Tetragonal In4Bi3P from first principles

This crystal was modelled from InBi (P4/nmm) by replacing 25% of the Bi by P in an ordered pattern.

Method
The geometry is from PBEsol (GPAW, 550 eV cutoff) under symmetry constraints.

Computing times, on virtual CPUs of a shared server
Method | k-points | One run
PBEsol (GPAW) | 7×7×7 | 2 min on 6 CPUs
One run is the wall time to compute the 8-atom cell from scratch, at fixed geometry with those k-points, plus any analysis of its bands, orbitals and charges, which differs between methods.

The density of states is a broadened average over interpolated bands, and can be 20% or more from the value at the Fermi level itself. The formation energy's elemental references include orthorhombic P.

Structure
The crystal is tetragonal, I4mm (No. 107), with a = 6.751 Å, c = 9.698 Å. Its sites are In 8c (0.257, 0.257, 0.257); P 2a (0, 0, 0.907); Bi 2a (0, 0, 0.449), 4b (0, 1/2, 0.058).

Properties
Property | PBEsol
Formation energy (eV/atom) | 0.056
Volume per atom (Å³) | 27.62
Density of states within 0.4 eV of E_F (states/eV per atom) | 0.35

It has no band gap in PBEsol. Local-orbital PBE in the program SIESTA disagrees on the volume per atom, giving 30.09 Å³. The machine-learned potential PET-MAD-S 1.6 has no result, as it relaxes the crystal to another structure.

Stability
In PBEsol it is unstable against its elements.